Relaxed structures: TiVPt6

In TiVPt6, one Pt atom in 24 (next to 8 Pt and 4 V) was replaced by Ni, Cu or Au. All runs used one cell of 32 atoms, in which the atoms and the lattice relaxed.

Ni substituting for Pt (next to 8 Pt and 4 V) in TiVPt6 (P4/mmm), 1 in 24, spin-polarized, relaxed in r2SCAN (doubtful):
{"group": "I4/mmm", "cell": {"a": 7.809, "c": 15.567}, "sites": [["Ni", "2b", 0, 0, 0.5], ["Pt", "2a", 0, 0, 0], ["Pt", "4c", 0, 0.5, 0], ["Pt", "4d", 0, 0.5, 0.25], ["Pt", "4e", 0, 0, 0.2511], ["Pt", "16n", 0, 0.2477, 0.3773], ["Pt", "16n", 0, 0.2502, 0.1258], ["Ti", "8f", 0.25, 0.25, 0.25], ["V", "8h", 0.248, 0.248, 0.5]]}

Ni substituting for Pt (next to 8 Pt and 4 V) in TiVPt6 (P4/mmm), 1 in 24, spin-polarized, relaxed in PBEsol:
{"group": "I4/mmm", "cell": {"a": 7.75, "c": 15.486}, "sites": [["Ni", "2b", 0, 0, 0.5], ["Pt", "2a", 0, 0, 0], ["Pt", "4c", 0, 0.5, 0], ["Pt", "4d", 0, 0.5, 0.25], ["Pt", "4e", 0, 0, 0.2511], ["Pt", "16n", 0, 0.2476, 0.3783], ["Pt", "16n", 0, 0.2503, 0.1249], ["Ti", "8f", 0.25, 0.25, 0.25], ["V", "8h", 0.2474, 0.2474, 0.5]]}

Cu substituting for Pt (next to 8 Pt and 4 V) in TiVPt6 (P4/mmm), 1 in 24, spin-polarized, relaxed in r2SCAN:
{"group": "I4/mmm", "cell": {"a": 7.821, "c": 15.567}, "sites": [["Cu", "2b", 0, 0, 0.5], ["Pt", "2a", 0, 0, 0], ["Pt", "4c", 0, 0.5, 0], ["Pt", "4d", 0, 0.5, 0.25], ["Pt", "4e", 0, 0, 0.2515], ["Pt", "16n", 0, 0.2485, 0.3771], ["Pt", "16n", 0, 0.2503, 0.126], ["Ti", "8f", 0.25, 0.25, 0.25], ["V", "8h", 0.2493, 0.2493, 0]]}

Cu substituting for Pt (next to 8 Pt and 4 V) in TiVPt6 (P4/mmm), 1 in 24, spin-polarized, relaxed in PBEsol:
{"group": "I4/mmm", "cell": {"a": 7.761, "c": 15.49}, "sites": [["Cu", "2b", 0, 0, 0.5], ["Pt", "2a", 0, 0, 0], ["Pt", "4c", 0, 0.5, 0], ["Pt", "4d", 0, 0.5, 0.25], ["Pt", "4e", 0, 0, 0.2518], ["Pt", "16n", 0, 0.2486, 0.3783], ["Pt", "16n", 0, 0.2501, 0.1253], ["Ti", "8f", 0.25, 0.25, 0.25], ["V", "8h", 0.2494, 0.2494, 0]]}

Au substituting for Pt (next to 8 Pt and 4 V) in TiVPt6 (P4/mmm), 1 in 24, spin-polarized, relaxed in r2SCAN:
{"group": "I4/mmm", "cell": {"a": 7.844, "c": 15.649}, "sites": [["Au", "2b", 0, 0, 0.5], ["Pt", "2a", 0, 0, 0], ["Pt", "4c", 0, 0.5, 0], ["Pt", "4d", 0, 0.5, 0.25], ["Pt", "4e", 0, 0, 0.2504], ["Pt", "16n", 0, 0.2499, 0.1258], ["Pt", "16n", 0, 0.2515, 0.3738], ["Ti", "8f", 0.25, 0.25, 0.25], ["V", "8h", 0.2464, 0.2464, 0]]}

Au substituting for Pt (next to 8 Pt and 4 V) in TiVPt6 (P4/mmm), 1 in 24, spin-polarized, relaxed in PBEsol:
{"group": "I4/mmm", "cell": {"a": 7.784, "c": 15.57}, "sites": [["Au", "2b", 0, 0, 0.5], ["Pt", "2a", 0, 0, 0], ["Pt", "4c", 0, 0.5, 0], ["Pt", "4d", 0, 0.5, 0.25], ["Pt", "4e", 0, 0, 0.2507], ["Pt", "16n", 0, 0.2499, 0.125], ["Pt", "16n", 0, 0.2517, 0.3748], ["Ti", "8f", 0.25, 0.25, 0.25], ["V", "8h", 0.2461, 0.2461, 0]]}
